Relaxed structures: YNbO4

Hydrostatic pressure was applied to YNbO4. The atoms and the lattice relaxed at each pressure.

YNbO4 (Cmmm), at 1.5 GPa, relaxed in PBEsol (Quantum ESPRESSO):
{"group": "Cmmm", "cell": {"a": 6.874, "b": 7.062, "c": 3.21}, "sites": [["Nb", "2c", 0, 0.5, 0.5], ["O", "4h", 0.2186, 0, 0.5], ["O", "4i", 0, 0.3213, 0], ["Y", "2a", 0, 0, 0]]}

YNbO4 (Cmmm), at 3 GPa, relaxed in PBEsol (Quantum ESPRESSO):
{"group": "Cmmm", "cell": {"a": 6.857, "b": 7.034, "c": 3.204}, "sites": [["Nb", "2c", 0, 0.5, 0.5], ["O", "4h", 0.2185, 0, 0.5], ["O", "4i", 0, 0.3209, 0], ["Y", "2a", 0, 0, 0]]}

YNbO4 (Cmmm), at 4.5 GPa, relaxed in PBEsol (Quantum ESPRESSO):
{"group": "Cmmm", "cell": {"a": 6.841, "b": 7.008, "c": 3.199}, "sites": [["Nb", "2c", 0, 0.5, 0.5], ["O", "4h", 0.2184, 0, 0.5], ["O", "4i", 0, 0.3206, 0], ["Y", "2a", 0, 0, 0]]}
